Relaxed structures: MoSTe

The amount of Bi in MoSTe was varied, by putting it in place of one Mo atom (next to 1 S and 5 Te) in cells of 24 and 12 atoms. In each cell the atoms and the lattice relaxed.

MoSTe (Cm), relaxed in r2SCAN+D3(BJ) (VASP):
{"group": "Cm", "cell": {"a": 27.594, "b": 3.344, "c": 5.769, "beta": 101.43}, "sites": [["Mo", "2a", 0.1314, 0.5, 0.3034], ["Mo", "2a", 0.1318, 0, 0.7887], ["Mo", "2a", 0.3683, 0.5, 0.2123], ["Mo", "2a", 0.3687, 0, 0.6958], ["S", "2a", 0.1859, 0, 0.5129], ["S", "2a", 0.312, 0.5, 0.4868], ["S", "2a", 0.3151, 0, 0.9846], ["S", "2a", 0.4243, 0.5, 0.5897], ["Te", "2a", 0.0603, 0, 0.3953], ["Te", "2a", 0.0634, 0.5, 0.8978], ["Te", "2a", 0.2007, 0.5, 0.0299], ["Te", "2a", 0.4381, 0, 0.1029]]}

MoSTe (Cm), relaxed in rev-vdW-DF2 (VASP):
{"group": "Cm", "cell": {"a": 27.58, "b": 3.345, "c": 5.766, "beta": 101.46}, "sites": [["Mo", "2a", 0.1313, 0.5, 0.3034], ["Mo", "2a", 0.1317, 0, 0.7891], ["Mo", "2a", 0.3684, 0.5, 0.212], ["Mo", "2a", 0.3689, 0, 0.6957], ["S", "2a", 0.1863, 0, 0.5138], ["S", "2a", 0.3116, 0.5, 0.4861], ["S", "2a", 0.3146, 0, 0.9837], ["S", "2a", 0.425, 0.5, 0.5902], ["Te", "2a", 0.0595, 0, 0.3947], ["Te", "2a", 0.0624, 0.5, 0.8968], ["Te", "2a", 0.2013, 0.5, 0.0308], ["Te", "2a", 0.4389, 0, 0.1038]]}

MoSTe (Cm), relaxed in LDA (SIESTA):
{"group": "Cm", "cell": {"a": 27.11, "b": 3.315, "c": 5.706, "beta": 101.49}, "sites": [["Mo", "2a", 0.1317, 0.5, 0.3045], ["Mo", "2a", 0.1322, 0, 0.7901], ["Mo", "2a", 0.3679, 0.5, 0.2113], ["Mo", "2a", 0.3685, 0, 0.6944], ["S", "2a", 0.1872, 0, 0.5145], ["S", "2a", 0.3105, 0.5, 0.4847], ["S", "2a", 0.3137, 0, 0.9826], ["S", "2a", 0.4252, 0.5, 0.5897], ["Te", "2a", 0.0585, 0, 0.3949], ["Te", "2a", 0.0615, 0.5, 0.8964], ["Te", "2a", 0.2032, 0.5, 0.0332], ["Te", "2a", 0.4398, 0, 0.1037]]}

Bi substituting for Mo (next to 1 S and 5 Te) in MoSTe (Cm), 12.5% Bi, relaxed in r2SCAN+D3(BJ) (VASP):
24
Lattice="-1.2099 -3.322 5.7694 -1.2339 3.3612 5.7876 -12.8776 1.7016 -5.6046" pbc="T T T"
Mo -9.776 1.672 -2.892
S -11.642 1.671 -1.348
S -8.688 1.684 -0.701
Mo -10.366 0.009 -0.125
Mo -10.384 3.345 -0.118
S -5.422 -0.034 0.675
Te -12.608 0.015 1.46
Te -12.613 3.346 1.485
Te -1.847 -0.026 1.611
S -9.375 0.02 2.138
S -9.395 3.366 2.138
Mo -10.989 1.686 2.889
Bi -4.48 0.327 3.042
Te -6.477 -1.79 3.754
Te -6.708 1.972 3.865
S -12.861 1.693 4.43
Te -2.644 -1.721 4.451
Te -2.491 1.992 4.667
S -9.917 1.696 5.087
Mo -4.911 -1.699 6.039
Mo -4.929 1.679 6.056
S -6.507 0.001 6.638
Te -3.277 0 7.37
Mo -5.549 -0.014 8.817

Bi substituting for Mo (next to 1 S and 5 Te) in MoSTe (Cm), 12.5% Bi, relaxed in rev-vdW-DF2 (VASP):
24
Lattice="-1.2065 -3.3211 5.7501 -1.2225 3.359 5.7691 -12.892 1.6848 -5.6059" pbc="T T T"
Mo -9.79 1.671 -2.893
S -11.674 1.671 -1.356
S -8.689 1.681 -0.703
Mo -10.382 0.008 -0.13
Mo -10.397 3.344 -0.124
S -5.433 -0.026 0.63
Te -12.642 0.018 1.444
Te -12.644 3.346 1.468
Te -1.811 -0.016 1.603
S -9.371 0.017 2.125
S -9.387 3.362 2.126
Mo -10.996 1.685 2.869
Bi -4.476 0.242 3.025
Te -6.533 -1.8 3.734
Te -6.714 1.924 3.817
S -12.885 1.693 4.403
Te -2.569 -1.738 4.461
Te -2.444 1.913 4.611
S -9.909 1.693 5.065
Mo -4.9 -1.687 5.995
Mo -4.911 1.684 6.003
S -6.5 0.004 6.623
Te -3.258 0.004 7.348
Mo -5.537 -0.019 8.816

Bi substituting for Mo (next to 1 S and 5 Te) in MoSTe (Cm), 12.5% Bi, relaxed in LDA (SIESTA):
24
Lattice="-1.1891 -3.2915 5.6812 -1.2023 3.3227 5.6968 -12.7053 1.666 -5.5408" pbc="T T T"
Mo -9.65 1.656 -2.851
S -11.519 1.654 -1.335
S -8.55 1.663 -0.691
Mo -10.233 0.008 -0.124
Mo -10.247 3.31 -0.12
S -5.344 -0.02 0.603
Te -12.493 0.017 1.427
Te -12.493 3.311 1.448
Te -1.772 -0.011 1.583
S -9.226 0.015 2.108
S -9.242 3.327 2.105
Mo -10.836 1.666 2.841
Bi -4.422 0.191 3.021
Te -6.501 -1.786 3.67
Te -6.658 1.883 3.744
Te -2.462 -1.722 4.415
S -12.711 1.674 4.354
Te -2.35 1.861 4.531
S -9.752 1.673 5.008
Mo -4.824 -1.668 5.89
Mo -4.83 1.672 5.894
S -6.399 0.006 6.542
Te -3.188 0.006 7.255
Mo -5.46 -0.02 8.729

Bi substituting for Mo (next to 1 S and 5 Te) in MoSTe (Cm), 25% Bi, relaxed in r2SCAN+D3(BJ) (VASP):
12
Lattice="0 3.2854 0 -1.0714 0 5.7353 13.7525 1.6427 6.0839" pbc="T T T"
Te 1.548 1.643 1.864
S 4.834 1.643 2.471
Mo 3.233 3.285 3.232
Te 7.718 3.285 3.654
S 1.41 3.285 4.806
S 4.397 3.285 5.38
Mo 10.078 3.285 5.417
Mo 2.71 1.643 6
S 8.458 1.643 6.173
Te 11.684 1.643 7.047
Bi 9.241 1.643 8.79
Te 11.848 3.285 10.347

Bi substituting for Mo (next to 1 S and 5 Te) in MoSTe (Cm), 25% Bi, relaxed in rev-vdW-DF2 (VASP):
12
Lattice="0 3.2988 0 -1.0981 0 5.7335 13.7055 1.6494 6.0093" pbc="T T T"
Te 1.518 1.649 1.828
S 4.827 1.649 2.453
Mo 3.216 3.299 3.207
Te 7.646 3.299 3.647
S 1.368 3.299 4.769
S 4.376 3.299 5.364
Mo 10.064 3.299 5.377
Mo 2.675 1.649 5.973
S 8.425 1.649 6.084
Te 11.668 1.649 7.028
Bi 9.172 1.649 8.737
Te 11.788 3.299 10.256

Bi substituting for Mo (next to 1 S and 5 Te) in MoSTe (Cm), 25% Bi, relaxed in LDA (SIESTA):
12
Lattice="0 3.2614 0 -1.1229 0 5.6747 13.4568 1.6307 5.8409" pbc="T T T"
Te 1.449 1.631 1.733
S 4.748 1.631 2.377
Mo 3.147 3.261 3.12
Te 7.439 3.261 3.577
S 1.299 3.261 4.65
S 4.284 3.261 5.258
Mo 9.903 3.261 5.267
Mo 2.592 1.631 5.851
S 8.269 1.631 5.941
Te 11.463 1.631 6.972
Bi 8.942 1.631 8.569
Te 11.592 3.261 10.104
